Relaxed structures: Hf2ZrGeO8

One point defect at a time was put into Hf2ZrGeO8: Ge-on-Hf antisite; Zr-on-Hf antisite; Li interstitial. The perfect cell has 24 atoms. Its lattice was held, and the atoms relaxed.

A neutral Ge-on-Hf antisite in Hf2ZrGeO8 (P2/m), 24-atom cell, relaxed in r2SCAN (VASP):
24
Lattice="3.1576 -4.7188 0.001 3.1576 4.7188 -0.001 3.1576 -0.1434 9.4752" pbc="T T T"
Zr 4.735 -2.35 0.065
Zr 4.738 2.368 0.064
O 3.158 -3.351 0.962
O 3.158 1.386 1.087
O 1.689 -0.864 1.592
O 4.626 -0.864 1.592
Ge 3.158 -0.018 2.489
Hf 6.315 -0.001 2.514
O 4.844 -3.801 3.388
O 4.629 0.918 3.387
O 3.158 -1.523 3.77
O 6.315 -1.539 3.877
Ge 4.754 -2.43 4.686
Ge 4.718 2.288 4.685
O 6.315 1.371 5.46
O 3.158 1.433 5.607
O 4.705 -1.122 6.03
O 4.768 3.597 6.029
Hf 6.315 -0.151 6.963
Hf 3.158 -0.093 6.995
O 4.768 0.774 7.931
O 7.862 0.774 7.931
O 6.315 -1.579 8.518
O 6.315 3.197 8.604

A neutral Ge-on-Hf antisite in Hf2ZrGeO8 (P2/m), 24-atom cell, relaxed in PBEsol (VASP):
24
Lattice="3.1518 -4.7169 0.0001 3.1518 4.7169 -0.0001 3.1518 -0.1416 9.4632" pbc="T T T"
Zr 4.726 -2.348 0.062
Zr 4.729 2.369 0.061
O 3.152 -3.347 0.952
O 3.152 1.392 1.077
O 1.684 -0.867 1.582
O 4.62 -0.867 1.582
Ge 3.152 -0.018 2.485
Hf 6.304 -0.005 2.499
O 4.83 -3.807 3.381
O 4.626 0.91 3.381
O 3.152 -1.534 3.759
O 6.304 -1.539 3.867
Ge 4.745 -2.429 4.681
Ge 4.711 2.288 4.681
O 6.304 1.366 5.46
O 3.152 1.436 5.609
O 4.691 -1.114 6.029
O 4.764 3.603 6.029
Hf 3.152 -0.086 6.999
Hf 6.304 -0.15 6.957
O 4.762 0.781 7.926
O 7.845 0.781 7.926
O 6.304 -1.576 8.509
O 6.304 3.202 8.6

A neutral Zr-on-Hf antisite in Hf2ZrGeO8 (P2/m), 24-atom cell, relaxed in r2SCAN (VASP):
24
Lattice="3.1576 -4.7188 0.001 3.1576 4.7188 -0.001 3.1576 -0.1434 9.4752" pbc="T T T"
O 3.158 1.401 0.932
O 3.158 -3.317 0.953
O 1.564 -0.919 1.541
O 4.751 -0.919 1.541
Zr 3.158 -0.02 2.499
Hf 6.315 -0.021 2.495
O 4.713 -3.738 3.439
O 4.76 0.981 3.438
O 3.158 -1.55 3.908
O 6.315 -1.557 3.883
Ge 4.738 -2.432 4.746
Ge 4.735 2.287 4.745
O 3.158 1.398 5.583
O 6.315 1.416 5.609
O 4.747 -1.117 6.047
O 4.726 3.602 6.046
Hf 3.158 -0.135 6.972
Hf 6.315 -0.116 6.986
O 4.727 0.769 7.924
O 7.903 0.769 7.924
O 6.315 -1.532 8.526
O 6.315 3.172 8.507
Zr 4.738 -2.504 9.467
Zr 4.735 2.215 9.466

A neutral Zr-on-Hf antisite in Hf2ZrGeO8 (P2/m), 24-atom cell, relaxed in PBEsol (VASP):
24
Lattice="3.1518 -4.7169 0.0001 3.1518 4.7169 -0.0001 3.1518 -0.1416 9.4632" pbc="T T T"
O 3.152 -3.315 0.946
O 3.152 1.4 0.927
O 1.562 -0.92 1.535
O 4.741 -0.92 1.535
Zr 3.152 -0.023 2.486
Hf 6.304 -0.02 2.486
O 4.709 -3.744 3.429
O 4.746 0.973 3.429
O 3.152 -1.551 3.891
O 6.304 -1.555 3.871
Ge 4.729 -2.43 4.739
Ge 4.726 2.287 4.739
O 3.152 1.402 5.586
O 6.304 1.416 5.607
O 4.737 -1.108 6.042
O 4.718 3.609 6.042
Hf 3.152 -0.13 6.971
Hf 6.304 -0.115 6.984
O 4.719 0.773 7.92
O 7.888 0.773 7.92
O 6.304 -1.532 8.519
O 6.304 3.173 8.504
Zr 4.729 -2.501 9.456
Zr 4.727 2.216 9.456

A neutral Li interstitial in Hf2ZrGeO8 (P2/m), 24-atom cell, relaxed in r2SCAN (VASP):
25
Lattice="3.1576 -4.7188 0.001 3.1576 4.7188 -0.001 3.1576 -0.1434 9.4752" pbc="T T T"
Li 4.769 0 0
Zr 1.605 2.053 0.166
O 2.98 -3.379 0.874
O 3.388 1.341 0.873
O 1.605 -0.766 1.41
O 4.764 -1.038 1.588
Hf 3.197 -0.024 2.537
Hf 6.329 -0.023 2.539
O 4.763 -3.71 3.293
O 4.763 0.944 3.41
O 3.079 -1.523 3.891
O 6.446 -1.523 3.891
Ge 4.765 -2.431 4.738
Ge 4.764 2.288 4.737
O 3.289 1.379 5.584
O 6.237 1.379 5.585
O 4.763 3.631 6.065
O 4.763 -1.153 6.183
Hf 3.172 -0.12 6.936
Hf 6.355 -0.119 6.938
O 7.921 0.894 7.887
O 4.762 0.623 8.065
O 6.546 -1.484 8.602
O 6.137 3.235 8.601
Zr 4.763 -2.197 9.309

A neutral Li interstitial in Hf2ZrGeO8 (P2/m), 24-atom cell, relaxed in PBEsol (VASP):
25
Lattice="3.1518 -4.7169 0.0001 3.1518 4.7169 -0.0001 3.1518 -0.1416 9.4632" pbc="T T T"
Li 4.754 0 0
Zr 1.603 2.052 0.173
O 2.969 -3.372 0.87
O 3.388 1.345 0.87
O 1.603 -0.763 1.399
O 4.754 -1.043 1.586
Hf 3.191 -0.022 2.527
Hf 6.318 -0.022 2.527
O 4.755 -3.707 3.283
O 4.755 0.945 3.397
O 3.082 -1.518 3.884
O 6.427 -1.519 3.884
Ge 4.756 -2.429 4.732
Ge 4.755 2.288 4.732
O 3.275 1.377 5.579
O 6.234 1.377 5.579
O 4.755 3.63 6.066
O 4.755 -1.151 6.181
Hf 3.166 -0.12 6.936
Hf 6.343 -0.12 6.936
O 7.906 0.901 7.877
O 4.755 0.621 8.064
O 6.54 -1.487 8.594
O 6.121 3.23 8.593
Zr 4.754 -2.193 9.29
